Relaxed structures: LiBSe2

Hydrostatic pressure was applied to LiBSe2. The atoms and the lattice relaxed at each pressure.

LiBSe2 (I-42d), relaxed in BLYP (our DFT code):
{"group": "I-42d", "cell": {"a": 5.715, "c": 9.241}, "sites": [["B", "4b", 0, 0, 0.5], ["Li", "4a", 0, 0, 0], ["Se", "8d", 0.1849, 0.75, 0.625]]}

LiBSe2 (I-42d), relaxed in r2SCAN+D3(BJ) (our DFT code):
{"group": "I-42d", "cell": {"a": 5.65, "c": 8.735}, "sites": [["B", "4b", 0, 0, 0.5], ["Li", "4a", 0, 0, 0], ["Se", "8d", 0.185, 0.75, 0.625]]}

LiBSe2 (I-42d), relaxed in LDA (SIESTA):
{"group": "I-42d", "cell": {"a": 5.637, "c": 8.716}, "sites": [["B", "4b", 0, 0, 0.5], ["Li", "4a", 0, 0, 0], ["Se", "8d", 0.1877, 0.75, 0.625]]}

LiBSe2 (I-42d), at 1.5 GPa, relaxed in r2SCAN (our DFT code):
{"group": "I-42d", "cell": {"a": 5.644, "c": 8.713}, "sites": [["B", "4b", 0, 0, 0.5], ["Li", "4a", 0, 0, 0], ["Se", "8d", 0.1853, 0.75, 0.625]]}

LiBSe2 (I-42d), at 1.5 GPa, relaxed in PBEsol (VASP):
{"group": "I-42d", "cell": {"a": 5.651, "c": 8.525}, "sites": [["B", "4b", 0, 0, 0.5], ["Li", "4a", 0, 0, 0], ["Se", "8d", 0.1854, 0.75, 0.625]]}

LiBSe2 (I-42d), at 1.5 GPa, relaxed in BLYP (our DFT code):
{"group": "I-42d", "cell": {"a": 5.664, "c": 9.146}, "sites": [["B", "4b", 0, 0, 0.5], ["Li", "4a", 0, 0, 0], ["Se", "8d", 0.1872, 0.75, 0.625]]}

LiBSe2 (I-42d), at 1.5 GPa, relaxed in r2SCAN+D3(BJ) (our DFT code):
{"group": "I-42d", "cell": {"a": 5.615, "c": 8.636}, "sites": [["B", "4b", 0, 0, 0.5], ["Li", "4a", 0, 0, 0], ["Se", "8d", 0.1869, 0.75, 0.625]]}

LiBSe2 (I-42d), at 1.5 GPa, relaxed in LDA (SIESTA):
{"group": "I-42d", "cell": {"a": 5.604, "c": 8.61}, "sites": [["B", "4b", 0, 0, 0.5], ["Li", "4a", 0, 0, 0], ["Se", "8d", 0.1897, 0.75, 0.625]]}

LiBSe2 (I-42d), at 3 GPa, relaxed in r2SCAN (our DFT code):
{"group": "I-42d", "cell": {"a": 5.612, "c": 8.618}, "sites": [["B", "4b", 0, 0, 0.5], ["Li", "4a", 0, 0, 0], ["Se", "8d", 0.187, 0.75, 0.625]]}

LiBSe2 (I-42d), at 3 GPa, relaxed in PBEsol (VASP):
{"group": "I-42d", "cell": {"a": 5.625, "c": 8.406}, "sites": [["B", "4b", 0, 0, 0.5], ["Li", "4a", 0, 0, 0], ["Se", "8d", 0.1871, 0.75, 0.625]]}

LiBSe2 (I-42d), at 3 GPa, relaxed in BLYP (our DFT code):
{"group": "I-42d", "cell": {"a": 5.621, "c": 9.057}, "sites": [["B", "4b", 0, 0, 0.5], ["Li", "4a", 0, 0, 0], ["Se", "8d", 0.1892, 0.75, 0.625]]}

LiBSe2 (I-42d), at 3 GPa, relaxed in r2SCAN+D3(BJ) (our DFT code):
{"group": "I-42d", "cell": {"a": 5.586, "c": 8.538}, "sites": [["B", "4b", 0, 0, 0.5], ["Li", "4a", 0, 0, 0], ["Se", "8d", 0.1885, 0.75, 0.625]]}

LiBSe2 (I-42d), at 3 GPa, relaxed in LDA (SIESTA):
{"group": "I-42d", "cell": {"a": 5.578, "c": 8.499}, "sites": [["B", "4b", 0, 0, 0.5], ["Li", "4a", 0, 0, 0], ["Se", "8d", 0.1914, 0.75, 0.625]]}

LiBSe2 (I-42d), at 4.5 GPa, relaxed in r2SCAN (our DFT code):
{"group": "I-42d", "cell": {"a": 5.584, "c": 8.525}, "sites": [["B", "4b", 0, 0, 0.5], ["Li", "4a", 0, 0, 0], ["Se", "8d", 0.1885, 0.75, 0.625]]}

LiBSe2 (I-42d), at 4.5 GPa, relaxed in PBEsol (VASP):
{"group": "I-42d", "cell": {"a": 5.604, "c": 8.287}, "sites": [["B", "4b", 0, 0, 0.5], ["Li", "4a", 0, 0, 0], ["Se", "8d", 0.1886, 0.75, 0.625]]}

LiBSe2 (I-42d), at 4.5 GPa, relaxed in BLYP (our DFT code):
{"group": "I-42d", "cell": {"a": 5.582, "c": 8.972}, "sites": [["B", "4b", 0, 0, 0.5], ["Li", "4a", 0, 0, 0], ["Se", "8d", 0.191, 0.75, 0.625]]}

LiBSe2 (I-42d), at 4.5 GPa, relaxed in r2SCAN+D3(BJ) (our DFT code):
{"group": "I-42d", "cell": {"a": 5.562, "c": 8.44}, "sites": [["B", "4b", 0, 0, 0.5], ["Li", "4a", 0, 0, 0], ["Se", "8d", 0.1899, 0.75, 0.625]]}

LiBSe2 (I-42d), at 4.5 GPa, relaxed in LDA (SIESTA):
{"group": "I-42d", "cell": {"a": 5.557, "c": 8.39}, "sites": [["B", "4b", 0, 0, 0.5], ["Li", "4a", 0, 0, 0], ["Se", "8d", 0.1928, 0.75, 0.625]]}
